Relaxed structures: Mo3Si

Superlattices of Mo3Si and W3Si were built with (111) interfaces. Each has n planes of Mo and then n of W, and n was varied. Each stands free: its atoms and lattice relaxed, so the two kinds of layer share one in-plane lattice. The two pure crystals are given unstrained, in the same structure.

Mo3Si (Pm-3n), relaxed in vdW-DF3-opt1 (Quantum ESPRESSO):
{"group": "Pm-3n", "cell": {"a": 4.876}, "sites": [["Mo", "6c", 0, 0.5, 0.25], ["Si", "2a", 0, 0, 0]]}

Mo3Si (Pm-3n), relaxed in r2SCAN+D3(BJ)-ATM+SOC (our DFT code):
{"group": "Pm-3n", "cell": {"a": 4.873}, "sites": [["Mo", "6c", 0, 0.5, 0.25], ["Si", "2a", 0, 0, 0]]}

Mo3W3Si2 (R32), 1 + 1 superlattice, relaxed in PBEsol (our DFT code):
{"group": "R32", "cell": {"a": 6.902, "c": 8.452}, "sites": [["Mo", "9e", 0, 0.2509, 0.5], ["Si", "6c", 0, 0, 0.2518], ["W", "9d", 0, 0.7511, 0]]}

Mo3W3Si2 (R32), 1 + 1 superlattice, relaxed in vdW-DF3-opt1 (Quantum ESPRESSO):
{"group": "R32", "cell": {"a": 6.923, "c": 8.478}, "sites": [["Mo", "9e", 0, 0.2509, 0.5], ["Si", "6c", 0, 0, 0.2519], ["W", "9d", 0, 0.7511, 0]]}

Mo3W3Si2 (R32), 1 + 1 superlattice, relaxed in r2SCAN+D3(BJ)-ATM+SOC (our DFT code):
{"group": "R32", "cell": {"a": 6.913, "c": 8.465}, "sites": [["Mo", "9e", 0, 0.251, 0.5], ["Si", "6c", 0, 0, 0.2516], ["W", "9d", 0, 0.7514, 0]]}

Mo3W3Si2 (R32), 1 + 1 superlattice, relaxed in HSE06 (our DFT code):
{"group": "R32", "cell": {"a": 6.905, "c": 8.458}, "sites": [["Mo", "9d", 0, 0.2511, 0], ["Si", "6c", 0, 0, 0.2477], ["W", "9e", 0, 0.7514, 0.5]]}

Mo3W3Si2 (R-3), 2 + 2 superlattice, relaxed in PBEsol (our DFT code):
{"group": "R-3", "cell": {"a": 6.901, "c": 16.913}, "sites": [["Mo", "18f", 0.002, 0.2517, 0.3748], ["Si", "3a", 0, 0, 0], ["Si", "3b", 0, 0, 0.5], ["Si", "6c", 0, 0, 0.2496], ["W", "18f", 0.002, 0.7516, 0.1249]]}

Mo3W3Si2 (R-3), 2 + 2 superlattice, relaxed in vdW-DF3-opt1 (Quantum ESPRESSO):
{"group": "R-3", "cell": {"a": 6.922, "c": 16.965}, "sites": [["Mo", "18f", 0.0021, 0.7504, 0.3748], ["Si", "3a", 0, 0, 0], ["Si", "3b", 0, 0, 0.5], ["Si", "6c", 0, 0, 0.2496], ["W", "18f", 0.002, 0.2505, 0.1248]]}

Mo3W3Si2 (R-3), 2 + 2 superlattice, relaxed in r2SCAN+D3(BJ)-ATM+SOC (our DFT code):
{"group": "R-3", "cell": {"a": 6.911, "c": 16.943}, "sites": [["Mo", "18f", 0.0021, 0.7502, 0.3748], ["Si", "3a", 0, 0, 0], ["Si", "3b", 0, 0, 0.5], ["Si", "6c", 0, 0, 0.2492], ["W", "18f", 0.0021, 0.2503, 0.1249]]}

Mo3W3Si2 (R-3), 2 + 2 superlattice, relaxed in HSE06 (our DFT code):
{"group": "R-3", "cell": {"a": 6.904, "c": 16.922}, "sites": [["Mo", "18f", 0.002, 0.7504, 0.3748], ["Si", "3a", 0, 0, 0], ["Si", "3b", 0, 0, 0.5], ["Si", "6c", 0, 0, 0.2496], ["W", "18f", 0.0021, 0.2505, 0.1248]]}

W3Si (Pm-3n), relaxed in r2SCAN (our DFT code):
{"group": "Pm-3n", "cell": {"a": 4.913}, "sites": [["Si", "2a", 0, 0, 0], ["W", "6c", 0, 0.5, 0.25]]}

W3Si (Pm-3n), relaxed in vdW-DF3-opt1 (Quantum ESPRESSO):
{"group": "Pm-3n", "cell": {"a": 4.914}, "sites": [["Si", "2a", 0, 0, 0], ["W", "6c", 0, 0.5, 0.25]]}

W3Si (Pm-3n), relaxed in r2SCAN+D3(BJ)-ATM+SOC (our DFT code):
{"group": "Pm-3n", "cell": {"a": 4.903}, "sites": [["Si", "2a", 0, 0, 0], ["W", "6c", 0, 0.5, 0.25]]}

W3Si (Pm-3n), relaxed in HSE06 (our DFT code):
{"group": "Pm-3n", "cell": {"a": 4.904}, "sites": [["Si", "2a", 0, 0, 0], ["W", "6c", 0, 0.5, 0.25]]}
